Relaxed structures: AlN

Superlattices of AlN and GaN were built with (001) interfaces. Each has n planes of Al and then n of Ga, and n was varied. Each stands free: its atoms and lattice relaxed, so the two kinds of layer share one in-plane lattice. The two pure crystals are given unstrained, in the same structure.

AlGaN2 (P4/mmm), 1 + 1 superlattice, relaxed in r2SCAN (VASP):
{"group": "P4/mmm", "cell": {"a": 2.924, "c": 4.14}, "sites": [["Al", "1d", 0.5, 0.5, 0.5], ["Ga", "1a", 0, 0, 0], ["N", "1b", 0, 0, 0.5], ["N", "1c", 0.5, 0.5, 0]]}

AlGaN2 (P4/mmm), 1 + 1 superlattice, relaxed in PBEsol (VASP):
{"group": "P4/mmm", "cell": {"a": 2.927, "c": 4.143}, "sites": [["Al", "1d", 0.5, 0.5, 0.5], ["Ga", "1a", 0, 0, 0], ["N", "1b", 0, 0, 0.5], ["N", "1c", 0.5, 0.5, 0]]}

AlGaN2 (P4/nmm), 2 + 2 superlattice, relaxed in r2SCAN (VASP):
{"group": "P4/nmm", "origin": 2, "cell": {"a": 2.921, "c": 8.288}, "sites": [["Al", "2c", 0.25, 0.25, 0.6212], ["Ga", "2c", 0.25, 0.25, 0.1288], ["N", "2c", 0.25, 0.25, 0.3807], ["N", "2c", 0.25, 0.25, 0.8685]]}

AlGaN2 (P4/nmm), 2 + 2 superlattice, relaxed in PBEsol (VASP):
{"group": "P4/nmm", "origin": 2, "cell": {"a": 2.923, "c": 8.297}, "sites": [["Al", "2c", 0.25, 0.25, 0.6217], ["Ga", "2c", 0.25, 0.25, 0.1283], ["N", "2c", 0.25, 0.25, 0.3802], ["N", "2c", 0.25, 0.25, 0.869]]}

AlGaN2 (P4/mmm), 3 + 3 superlattice, relaxed in r2SCAN (VASP):
{"group": "P4/mmm", "cell": {"a": 2.92, "c": 12.435}, "sites": [["Al", "1b", 0, 0, 0.5], ["Al", "2h", 0.5, 0.5, 0.3396], ["Ga", "1c", 0.5, 0.5, 0], ["Ga", "2g", 0, 0, 0.1729], ["N", "1a", 0, 0, 0], ["N", "1d", 0.5, 0.5, 0.5], ["N", "2g", 0, 0, 0.3406], ["N", "2h", 0.5, 0.5, 0.1744]]}

AlGaN2 (P4/mmm), 3 + 3 superlattice, relaxed in PBEsol (VASP):
{"group": "P4/mmm", "cell": {"a": 2.923, "c": 12.446}, "sites": [["Al", "1b", 0, 0, 0.5], ["Al", "2h", 0.5, 0.5, 0.339], ["Ga", "1c", 0.5, 0.5, 0], ["Ga", "2g", 0, 0, 0.1723], ["N", "1a", 0, 0, 0], ["N", "1d", 0.5, 0.5, 0.5], ["N", "2g", 0, 0, 0.34], ["N", "2h", 0.5, 0.5, 0.1738]]}

AlGaN2 (P4/nmm), 4 + 4 superlattice, relaxed in r2SCAN (VASP):
{"group": "P4/nmm", "origin": 2, "cell": {"a": 2.921, "c": 16.569}, "sites": [["Al", "2c", 0.25, 0.25, 0.4403], ["Al", "2c", 0.25, 0.25, 0.6804], ["Ga", "2c", 0.25, 0.25, 0.1945], ["Ga", "2c", 0.25, 0.25, 0.9348], ["N", "2c", 0.25, 0.25, 0.0649], ["N", "2c", 0.25, 0.25, 0.3204], ["N", "2c", 0.25, 0.25, 0.56], ["N", "2c", 0.25, 0.25, 0.8043]]}

AlGaN2 (P4/nmm), 4 + 4 superlattice, relaxed in PBEsol (VASP):
{"group": "P4/nmm", "origin": 2, "cell": {"a": 2.923, "c": 16.593}, "sites": [["Al", "2c", 0.25, 0.25, 0.4402], ["Al", "2c", 0.25, 0.25, 0.6808], ["Ga", "2c", 0.25, 0.25, 0.1942], ["Ga", "2c", 0.25, 0.25, 0.9349], ["N", "2c", 0.25, 0.25, 0.0648], ["N", "2c", 0.25, 0.25, 0.32], ["N", "2c", 0.25, 0.25, 0.5602], ["N", "2c", 0.25, 0.25, 0.8046]]}
